Relaxed structures: TaNbSe

The Nb and Ta atoms of TaNbSe were arranged in different patterns on the sites that they share. All patterns used one cell of 12 atoms with 8 of these sites, and the atoms and the lattice relaxed.

TaNbSe (P4mm), P4mm order with 54% unlike pairs, relaxed in r2SCAN+D3(BJ):
{"group": "P4mm", "cell": {"a": 3.375, "c": 9.85}, "sites": [["Nb", "1a", 0, 0, 0.0778], ["Nb", "1a", 0, 0, 0.754], ["Se", "1a", 0, 0, 0.3641], ["Se", "1b", 0.5, 0.5, 0.6379], ["Ta", "1b", 0.5, 0.5, 0.2417], ["Ta", "1b", 0.5, 0.5, 0.9244]]}

TaNbSe (P4mm), P4mm order with 54% unlike pairs, relaxed in rVV10:
{"group": "P4mm", "cell": {"a": 3.421, "c": 10.141}, "sites": [["Nb", "1a", 0, 0, 0.0763], ["Nb", "1a", 0, 0, 0.7597], ["Se", "1a", 0, 0, 0.3612], ["Se", "1b", 0.5, 0.5, 0.6407], ["Ta", "1b", 0.5, 0.5, 0.2363], ["Ta", "1b", 0.5, 0.5, 0.9259]]}

TaNbSe (Imma), relaxed in rVV10:
{"group": "Imma", "cell": {"a": 4.836, "b": 4.838, "c": 20.282}, "sites": [["Nb", "4e", 0, 0.25, 0.6191], ["Nb", "4e", 0, 0.25, 0.9625], ["Se", "4e", 0, 0.25, 0.3197], ["Se", "4e", 0, 0.25, 0.8199], ["Ta", "4e", 0, 0.25, 0.1193], ["Ta", "4e", 0, 0.25, 0.4623]]}

TaNbSe (I4mm), relaxed in rVV10:
{"group": "I4mm", "cell": {"a": 4.834, "c": 20.256}, "sites": [["Nb", "2a", 0, 0, 0.1294], ["Nb", "2a", 0, 0, 0.2883], ["Nb", "4b", 0, 0.5, 0.3702], ["Se", "2a", 0, 0, 0.4307], ["Se", "2a", 0, 0, 0.93], ["Se", "4b", 0, 0.5, 0.0691], ["Ta", "2a", 0, 0, 0.631], ["Ta", "2a", 0, 0, 0.7876], ["Ta", "4b", 0, 0.5, 0.2122]]}

TaNbSe (P4mm), P4mm order with 27% unlike pairs, relaxed in r2SCAN+D3(BJ):
{"group": "P4mm", "cell": {"a": 3.374, "c": 9.856}, "sites": [["Nb", "1a", 0, 0, 0.0768], ["Nb", "1b", 0.5, 0.5, 0.2448], ["Se", "1a", 0, 0, 0.3622], ["Se", "1b", 0.5, 0.5, 0.6356], ["Ta", "1a", 0, 0, 0.7571], ["Ta", "1b", 0.5, 0.5, 0.9234]]}

TaNbSe (P4mm), P4mm order with 27% unlike pairs, relaxed in rVV10:
{"group": "P4mm", "cell": {"a": 3.419, "c": 10.146}, "sites": [["Nb", "1a", 0, 0, 0.0754], ["Nb", "1b", 0.5, 0.5, 0.2394], ["Se", "1a", 0, 0, 0.3593], ["Se", "1b", 0.5, 0.5, 0.6382], ["Ta", "1a", 0, 0, 0.7627], ["Ta", "1b", 0.5, 0.5, 0.9251]]}
